Relaxed structures: TaW3

Biaxial strain was applied to TaW3 in the (100) plane. Positive strain is tensile. The atoms and the rest of the lattice relaxed, so that the only stress is the imposed one.

TaW3 (Immm), relaxed in PBEsol (VASP):
{"group": "Immm", "cell": {"a": 3.181, "b": 4.495, "c": 9.011}, "sites": [["Ta", "2a", 0, 0, 0], ["W", "2c", 0, 0, 0.5], ["W", "4j", 0, 0.5, 0.247]]}

TaW3 (Immm), -3% biaxial strain in the (100) plane, relaxed in r2SCAN (VASP):
{"group": "Immm", "cell": {"a": 3.282, "b": 4.384, "c": 8.794}, "sites": [["Ta", "2a", 0, 0, 0], ["W", "2c", 0, 0, 0.5], ["W", "4j", 0, 0.5, 0.2471]]}

TaW3 (Immm), -3% biaxial strain in the (100) plane, relaxed in PBEsol (VASP):
{"group": "Immm", "cell": {"a": 3.265, "b": 4.36, "c": 8.74}, "sites": [["Ta", "2a", 0, 0, 0], ["W", "2c", 0, 0, 0.5], ["W", "4j", 0, 0.5, 0.2475]]}

TaW3 (Immm), -1.5% biaxial strain in the (100) plane, relaxed in r2SCAN (VASP):
{"group": "Immm", "cell": {"a": 3.237, "b": 4.452, "c": 8.93}, "sites": [["Ta", "2a", 0, 0, 0], ["W", "2c", 0, 0, 0.5], ["W", "4j", 0, 0.5, 0.2469]]}

TaW3 (Immm), -1.5% biaxial strain in the (100) plane, relaxed in PBEsol (VASP):
{"group": "Immm", "cell": {"a": 3.219, "b": 4.427, "c": 8.875}, "sites": [["Ta", "2a", 0, 0, 0], ["W", "2c", 0, 0, 0.5], ["W", "4j", 0, 0.5, 0.2472]]}

TaW3 (Immm), +1.5% biaxial strain in the (100) plane, relaxed in r2SCAN (VASP):
{"group": "Immm", "cell": {"a": 3.164, "b": 4.587, "c": 9.202}, "sites": [["Ta", "2a", 0, 0, 0], ["W", "2c", 0, 0, 0.5], ["W", "4j", 0, 0.5, 0.2463]]}

TaW3 (Immm), +1.5% biaxial strain in the (100) plane, relaxed in PBEsol (VASP):
{"group": "Immm", "cell": {"a": 3.145, "b": 4.562, "c": 9.146}, "sites": [["Ta", "2a", 0, 0, 0], ["W", "2c", 0, 0, 0.5], ["W", "4j", 0, 0.5, 0.2468]]}

TaW3 (Immm), +3% biaxial strain in the (100) plane, relaxed in r2SCAN (VASP):
{"group": "Immm", "cell": {"a": 3.131, "b": 4.655, "c": 9.338}, "sites": [["Ta", "2a", 0, 0, 0], ["W", "2c", 0, 0, 0.5], ["W", "4j", 0, 0.5, 0.2461]]}

TaW3 (Immm), +3% biaxial strain in the (100) plane, relaxed in PBEsol (VASP):
{"group": "Immm", "cell": {"a": 3.111, "b": 4.63, "c": 9.281}, "sites": [["Ta", "2a", 0, 0, 0], ["W", "2c", 0, 0, 0.5], ["W", "4j", 0, 0.5, 0.2465]]}

TaW3 (Immm), +3% biaxial strain in the (100) plane, other dimensions held, relaxed in r2SCAN (VASP):
{"group": "Immm", "cell": {"a": 3.199, "b": 4.655, "c": 9.338}, "sites": [["Ta", "2a", 0, 0, 0], ["W", "2c", 0, 0, 0.5], ["W", "4j", 0, 0.5, 0.2459]]}

TaW3 (Immm), +3% biaxial strain in the (100) plane, other dimensions held, relaxed in PBEsol (VASP):
{"group": "Immm", "cell": {"a": 3.181, "b": 4.63, "c": 9.281}, "sites": [["Ta", "2a", 0, 0, 0], ["W", "2c", 0, 0, 0.5], ["W", "4j", 0, 0.5, 0.2464]]}
